Relaxed structures: LaYCu2O4

In LaYCu2O4, one O atom in 16 (site 2 of 2) was replaced by N, F or S. All runs used one cell of 32 atoms, in which the atoms and the lattice relaxed.

LaYCu2O4 (P-3m1), relaxed in r2SCAN:
{"group": "P-3m1", "cell": {"a": 3.696, "c": 11.312}, "sites": [["Cu", "2d", "1/3", "2/3", 0.2571], ["La", "1a", 0, 0, 0], ["O", "2d", "1/3", "2/3", 0.0979], ["O", "2d", "1/3", "2/3", 0.4162], ["Y", "1b", 0, 0, 0.5]]}

N substituting for O (site 2 of 2) in LaYCu2O4 (P-3m1), 1 in 16, spin-polarized, relaxed in r2SCAN:
{"group": "P3m1", "cell": {"a": 7.398, "c": 11.324}, "sites": [["Cu", "1a", 0, 0, 0.2547], ["Cu", "1c", "2/3", "1/3", 0.7412], ["Cu", "3d", 0.17, 0.3401, 0.7444], ["Cu", "3d", 0.5034, 0.0069, 0.2577], ["La", "1b", "1/3", "2/3", 0.0114], ["La", "3d", 0.3341, 0.167, 0.9959], ["N", "1a", 0, 0, 0.4085], ["O", "1a", 0, 0, 0.0952], ["O", "1c", "2/3", "1/3", 0.5837], ["O", "1c", "2/3", "1/3", 0.8996], ["O", "3d", 0.1678, 0.3356, 0.5857], ["O", "3d", 0.1705, 0.341, 0.9038], ["O", "3d", 0.5002, 0.0004, 0.4165], ["O", "3d", 0.504, 0.008, 0.0985], ["Y", "1b", "1/3", "2/3", 0.4991], ["Y", "3d", 0.3317, 0.1658, 0.4999]]}

N substituting for O (site 2 of 2) in LaYCu2O4 (P-3m1), 1 in 16, spin-polarized, relaxed in PBEsol:
{"group": "P3m1", "cell": {"a": 7.356, "c": 11.234}, "sites": [["Cu", "1a", 0, 0, 0.2548], ["Cu", "1c", "2/3", "1/3", 0.7414], ["Cu", "3d", 0.1691, 0.3382, 0.7446], ["Cu", "3d", 0.5034, 0.0068, 0.2575], ["La", "1b", "1/3", "2/3", 0.0108], ["La", "3d", 0.3339, 0.167, 0.9963], ["N", "1a", 0, 0, 0.4098], ["O", "1a", 0, 0, 0.0944], ["O", "1c", "2/3", "1/3", 0.5834], ["O", "1c", "2/3", "1/3", 0.9004], ["O", "3d", 0.1677, 0.3355, 0.5853], ["O", "3d", 0.1703, 0.3406, 0.9045], ["O", "3d", 0.5, 0.0001, 0.4168], ["O", "3d", 0.5038, 0.0076, 0.0977], ["Y", "1b", "1/3", "2/3", 0.4991], ["Y", "3d", 0.3309, 0.1654, 0.4994]]}

F substituting for O (site 2 of 2) in LaYCu2O4 (P-3m1), 1 in 16, spin-polarized, relaxed in r2SCAN:
{"group": "P3m1", "cell": {"a": 7.434, "c": 11.291}, "sites": [["Cu", "1a", 0, 0, 0.2465], ["Cu", "1c", "2/3", "1/3", 0.7433], ["Cu", "3d", 0.1684, 0.3368, 0.7415], ["Cu", "3d", 0.5046, 0.0093, 0.2589], ["F", "1a", 0, 0, 0.4293], ["La", "1b", "1/3", "2/3", 0.0084], ["La", "3d", 0.3336, 0.1668, 0.9969], ["O", "1a", 0, 0, 0.084], ["O", "1c", "2/3", "1/3", 0.5842], ["O", "1c", "2/3", "1/3", 0.9007], ["O", "3d", 0.1657, 0.3314, 0.5813], ["O", "3d", 0.1707, 0.3413, 0.9009], ["O", "3d", 0.5021, 0.0042, 0.4198], ["O", "3d", 0.5026, 0.0052, 0.0986], ["Y", "1b", "1/3", "2/3", 0.4977], ["Y", "3d", 0.3439, 0.172, 0.504]]}

F substituting for O (site 2 of 2) in LaYCu2O4 (P-3m1), 1 in 16, spin-polarized, relaxed in PBEsol:
{"group": "P3m1", "cell": {"a": 7.415, "c": 11.101}, "sites": [["Cu", "1a", 0, 0, 0.2481], ["Cu", "1c", "2/3", "1/3", 0.7439], ["Cu", "3d", 0.1656, 0.3313, 0.7409], ["Cu", "3d", 0.5043, 0.0085, 0.2592], ["F", "1a", 0, 0, 0.4175], ["La", "1b", "1/3", "2/3", 0.0085], ["La", "3d", 0.334, 0.167, 0.9957], ["O", "1a", 0, 0, 0.0884], ["O", "1c", "2/3", "1/3", 0.5828], ["O", "1c", "2/3", "1/3", 0.9037], ["O", "3d", 0.1632, 0.3263, 0.5784], ["O", "3d", 0.1701, 0.3402, 0.9027], ["O", "3d", 0.5017, 0.0035, 0.4215], ["O", "3d", 0.5029, 0.0059, 0.0973], ["Y", "1b", "1/3", "2/3", 0.4967], ["Y", "3d", 0.3454, 0.1727, 0.5077]]}

F substituting for O (site 2 of 2) in LaYCu2O4 (P-3m1), 1 in 16, spin-polarized, relaxed in HSE06:
{"group": "P3m1", "cell": {"a": 7.405, "c": 11.411}, "sites": [["Cu", "1a", 0, 0, 0.244], ["Cu", "1c", "2/3", "1/3", 0.744], ["Cu", "3d", 0.1692, 0.3385, 0.742], ["Cu", "3d", 0.5039, 0.0077, 0.2581], ["F", "1a", 0, 0, 0.4357], ["La", "1b", "1/3", "2/3", 0.0067], ["La", "3d", 0.3337, 0.1669, 0.9968], ["O", "1a", 0, 0, 0.0807], ["O", "1c", "2/3", "1/3", 0.5857], ["O", "1c", "2/3", "1/3", 0.9006], ["O", "3d", 0.1672, 0.3343, 0.5825], ["O", "3d", 0.1703, 0.3405, 0.9008], ["O", "3d", 0.5021, 0.0042, 0.098], ["O", "3d", 0.5029, 0.0059, 0.419], ["Y", "1b", "1/3", "2/3", 0.4979], ["Y", "3d", 0.3442, 0.1721, 0.5042]]}

S substituting for O (site 2 of 2) in LaYCu2O4 (P-3m1), 1 in 16, relaxed in r2SCAN:
{"group": "P3m1", "cell": {"a": 7.441, "c": 11.48}, "sites": [["Cu", "1a", 0, 0, 0.2123], ["Cu", "1c", "2/3", "1/3", 0.7442], ["Cu", "3d", 0.1762, 0.3524, 0.7472], ["Cu", "3d", 0.5098, 0.0196, 0.2615], ["La", "1b", "1/3", "2/3", 0.0276], ["La", "3d", 0.3374, 0.1687, 0.9889], ["O", "1a", 0, 0, 0.0591], ["O", "1c", "2/3", "1/3", 0.5896], ["O", "1c", "2/3", "1/3", 0.8975], ["O", "3d", 0.1682, 0.3364, 0.5895], ["O", "3d", 0.1784, 0.3568, 0.9048], ["O", "3d", 0.5037, 0.0073, 0.4213], ["O", "3d", 0.5087, 0.0174, 0.1024], ["S", "1a", 0, 0, 0.3868], ["Y", "1b", "1/3", "2/3", 0.4957], ["Y", "3d", 0.3462, 0.1731, 0.5135]]}

S substituting for O (site 2 of 2) in LaYCu2O4 (P-3m1), 1 in 16, relaxed in PBEsol:
{"group": "P3m1", "cell": {"a": 7.395, "c": 11.39}, "sites": [["Cu", "1a", 0, 0, 0.2122], ["Cu", "1c", "2/3", "1/3", 0.7443], ["Cu", "3d", 0.1768, 0.3536, 0.7474], ["Cu", "3d", 0.5106, 0.0211, 0.2613], ["La", "1b", "1/3", "2/3", 0.028], ["La", "3d", 0.3374, 0.1687, 0.9889], ["O", "1a", 0, 0, 0.0583], ["O", "1c", "2/3", "1/3", 0.5891], ["O", "1c", "2/3", "1/3", 0.8982], ["O", "3d", 0.1681, 0.3362, 0.589], ["O", "3d", 0.1787, 0.3574, 0.9056], ["O", "3d", 0.5035, 0.0071, 0.4215], ["O", "3d", 0.509, 0.018, 0.1017], ["S", "1a", 0, 0, 0.3874], ["Y", "1b", "1/3", "2/3", 0.4953], ["Y", "3d", 0.346, 0.173, 0.5138]]}

S substituting for O (site 2 of 2) in LaYCu2O4 (P-3m1), 1 in 16, relaxed in HSE06:
{"group": "P3m1", "cell": {"a": 7.428, "c": 11.558}, "sites": [["Cu", "1a", 0, 0, 0.2139], ["Cu", "1c", "2/3", "1/3", 0.7455], ["Cu", "3d", 0.1735, 0.3471, 0.7468], ["Cu", "3d", 0.5071, 0.0142, 0.2611], ["La", "1b", "1/3", "2/3", 0.0206], ["La", "3d", 0.3372, 0.1686, 0.9909], ["O", "1a", 0, 0, 0.061], ["O", "1c", "2/3", "1/3", 0.5908], ["O", "1c", "2/3", "1/3", 0.8991], ["O", "3d", 0.1677, 0.3354, 0.5892], ["O", "3d", 0.1755, 0.3511, 0.9044], ["O", "3d", 0.5034, 0.0068, 0.4214], ["O", "3d", 0.5062, 0.0125, 0.1015], ["S", "1a", 0, 0, 0.388], ["Y", "1b", "1/3", "2/3", 0.4978], ["Y", "3d", 0.3471, 0.1736, 0.5124]]}
